Relaxed structures: WRh2Cu

Superlattices of WRh2Cu and WRh2Ni were built with (001) interfaces. Each has n planes of Cu and then n of Ni, and n was varied. Each stands free: its atoms and lattice relaxed, so the two kinds of layer share one in-plane lattice. The two pure crystals are given unstrained, in the same structure.

WRh2Cu (I4/mmm), relaxed in PBEsol (VASP):
{"group": "I4/mmm", "cell": {"a": 3.858, "c": 7.246}, "sites": [["Cu", "2b", 0, 0, 0.5], ["Rh", "4d", 0, 0.5, 0.25], ["W", "2a", 0, 0, 0]]}

W2Rh4CuNi (P4/mmm), 1 + 1 superlattice, relaxed in PBEsol (VASP):
{"group": "P4/mmm", "cell": {"a": 3.824, "c": 7.306}, "sites": [["Cu", "1b", 0, 0, 0.5], ["Ni", "1c", 0.5, 0.5, 0], ["Rh", "4i", 0, 0.5, 0.2497], ["W", "1a", 0, 0, 0], ["W", "1d", 0.5, 0.5, 0.5]]}

W2Rh4CuNi (P4/nmm), 2 + 2 superlattice, relaxed in PBEsol (VASP):
{"group": "P4/nmm", "origin": 2, "cell": {"a": 3.824, "c": 14.615}, "sites": [["Cu", "2c", 0.25, 0.25, 0.1255], ["Ni", "2c", 0.25, 0.25, 0.6246], ["Rh", "2a", 0.25, 0.75, 0], ["Rh", "2b", 0.25, 0.75, 0.5], ["Rh", "4f", 0.25, 0.75, 0.2505], ["W", "2c", 0.25, 0.25, 0.3752], ["W", "2c", 0.25, 0.25, 0.8746]]}

WRh2Ni (I4/mmm), relaxed in PBEsol (VASP):
{"group": "I4/mmm", "cell": {"a": 3.797, "c": 7.343}, "sites": [["Ni", "2b", 0, 0, 0.5], ["Rh", "4d", 0, 0.5, 0.25], ["W", "2a", 0, 0, 0]]}
